Relaxed structures: CdSb

In CdSb, every Cd atom was replaced by Mg, Zn, Ag or Hg. Each began in the structure of CdSb, and the atoms and the lattice relaxed within its symmetry.

CdSb (Pbca), relaxed in revTPSS (VASP):
{"group": "Pbca", "cell": {"a": 6.453, "b": 8.315, "c": 8.544}, "sites": [["Cd", "8c", 0.0477, 0.622, 0.868], ["Sb", "8c", 0.14, 0.0743, 0.1057]]}

MgSb (Pbca), relaxed in LDA (VASP):
{"group": "Pbca", "cell": {"a": 6.216, "b": 8.396, "c": 8.375}, "sites": [["Mg", "8c", 0.0329, 0.6264, 0.8567], ["Sb", "8c", 0.1549, 0.073, 0.1012]]}

ZnSb (Pbca), relaxed in LDA (VASP):
{"group": "Pbca", "cell": {"a": 6.106, "b": 7.588, "c": 7.991}, "sites": [["Sb", "8c", 0.1431, 0.0854, 0.1109], ["Zn", "8c", 0.0392, 0.6034, 0.8742]]}

AgSb (Cmcm), relaxed in LDA (VASP):
{"group": "Cmcm", "cell": {"a": 3.992, "b": 10.435, "c": 4.093}, "sites": [["Ag", "4c", 0, 0.091, 0.75], ["Sb", "4c", 0, 0.3607, 0.75]]}

HgSb (Pbca), relaxed in LDA (VASP):
{"group": "Pbca", "cell": {"a": 6.581, "b": 8.102, "c": 8.397}, "sites": [["Hg", "8c", 0.0546, 0.628, 0.8586], ["Sb", "8c", 0.1436, 0.076, 0.1013]]}

HgSb (Pbca), relaxed in revTPSS (VASP):
{"group": "Pbca", "cell": {"a": 6.714, "b": 8.195, "c": 8.457}, "sites": [["Hg", "8c", 0.0594, 0.639, 0.8495], ["Sb", "8c", 0.1471, 0.0732, 0.0982]]}

ZnSb (Pbca), held on the lattice of CdSb, relaxed in LDA (VASP):
{"group": "Pbca", "cell": {"a": 6.381, "b": 8.166, "c": 8.469}, "sites": [["Sb", "8c", 0.1366, 0.0802, 0.1094], ["Zn", "8c", 0.0233, 0.6005, 0.8762]]}
